Relaxed structures: LuC3O6H3

In LuC3O6H3, every Lu atom was replaced by Al or La. Each began in the structure of LuC3O6H3, and the atoms and the lattice relaxed within its symmetry.

LuC3O6H3 (R3m), relaxed in LDA (GPAW):
{"group": "R3m", "cell": {"a": 10.108, "c": 3.817}, "sites": [["C", "9b", 0.0248, 0.5124, 0.1235], ["H", "9b", 0.1731, 0.3461, 0.1784], ["Lu", "3a", 0, 0, 0.0076], ["O", "9b", 0.0831, 0.1662, 0.5132], ["O", "9b", 0.2037, 0.4074, 0.6941]]}

LuC3O6H3 (R3m), relaxed in TM (VASP):
{"group": "R3m", "cell": {"a": 10.238, "c": 3.914}, "sites": [["C", "9b", 0.0251, 0.5126, 0.1218], ["H", "9b", 0.1725, 0.345, 0.1882], ["Lu", "3a", 0, 0, 0.0054], ["O", "9b", 0.083, 0.166, 0.5092], ["O", "9b", 0.203, 0.406, 0.6907]]}

LuC3O6H3 (R3m), relaxed in vdW-DF-C09 (SIESTA):
{"group": "R3m", "cell": {"a": 10.192, "c": 3.88}, "sites": [["C", "9b", 0.0248, 0.5124, 0.1233], ["H", "9b", 0.1732, 0.3464, 0.1771], ["Lu", "3a", 0, 0, 0.0054], ["O", "9b", 0.0823, 0.1647, 0.5126], ["O", "9b", 0.2036, 0.4072, 0.6969]]}

LaC3O6H3 (R3m), relaxed in r2SCAN (our DFT code):
{"group": "R3m", "cell": {"a": 10.728, "c": 4.171}, "sites": [["C", "9b", 0.0276, 0.5138, 0.1244], ["H", "9b", 0.1717, 0.3435, 0.208], ["La", "3a", 0, 0, 0.9982], ["O", "9b", 0.0854, 0.1708, 0.5012], ["O", "9b", 0.1984, 0.3968, 0.6787]]}

LaC3O6H3 (R3m), relaxed in TM (VASP):
{"group": "R3m", "cell": {"a": 10.67, "c": 4.166}, "sites": [["C", "9b", 0.0272, 0.5136, 0.1231], ["H", "9b", 0.1726, 0.3452, 0.207], ["La", "3a", 0, 0, 0.9972], ["O", "9b", 0.0846, 0.1692, 0.4993], ["O", "9b", 0.1985, 0.397, 0.6833]]}

LaC3O6H3 (R3m), relaxed in vdW-DF-C09 (SIESTA):
{"group": "R3m", "cell": {"a": 10.66, "c": 4.134}, "sites": [["C", "9b", 0.0267, 0.5133, 0.1243], ["H", "9b", 0.1736, 0.3472, 0.1969], ["La", "3a", 0, 0, 0.9987], ["O", "9b", 0.0841, 0.1682, 0.5005], ["O", "9b", 0.1986, 0.3972, 0.6904]]}

LaC3O6H3 (R3m), held on the lattice of LuC3O6H3, relaxed in r2SCAN (our DFT code):
{"group": "R3m", "cell": {"a": 10.242, "c": 3.912}, "sites": [["C", "9b", 0.0238, 0.5119, 0.1219], ["H", "9b", 0.1767, 0.3534, 0.1948], ["La", "3a", 0, 0, 0.9937], ["O", "9b", 0.0846, 0.1693, 0.4929], ["O", "9b", 0.1983, 0.3966, 0.7042]]}

LaC3O6H3 (R3m), held on the lattice of LuC3O6H3, relaxed in PBEsol (our DFT code):
{"group": "R3m", "cell": {"a": 10.228, "c": 3.884}, "sites": [["C", "9b", 0.0236, 0.5118, 0.1221], ["H", "9b", 0.1767, 0.3534, 0.1885], ["La", "3a", 0, 0, 0.9962], ["O", "9b", 0.0844, 0.1689, 0.4962], ["O", "9b", 0.1989, 0.3979, 0.7062]]}

LaC3O6H3 (R3m), held on the lattice of LuC3O6H3, relaxed in TM (VASP):
{"group": "R3m", "cell": {"a": 10.24, "c": 3.91}, "sites": [["C", "9b", 0.0236, 0.5118, 0.1206], ["H", "9b", 0.1769, 0.3537, 0.1933], ["La", "3a", 0, 0, 0.9933], ["O", "9b", 0.0841, 0.1682, 0.493], ["O", "9b", 0.1985, 0.397, 0.707]]}

LaC3O6H3 (R3m), held on the lattice of LuC3O6H3, relaxed in vdW-DF-C09 (SIESTA):
{"group": "R3m", "cell": {"a": 10.192, "c": 3.88}, "sites": [["C", "9b", 0.0225, 0.5112, 0.1221], ["H", "9b", 0.1785, 0.357, 0.1834], ["La", "3a", 0, 0, 0.9925], ["O", "9b", 0.0837, 0.1674, 0.4927], ["O", "9b", 0.1985, 0.397, 0.7161]]}
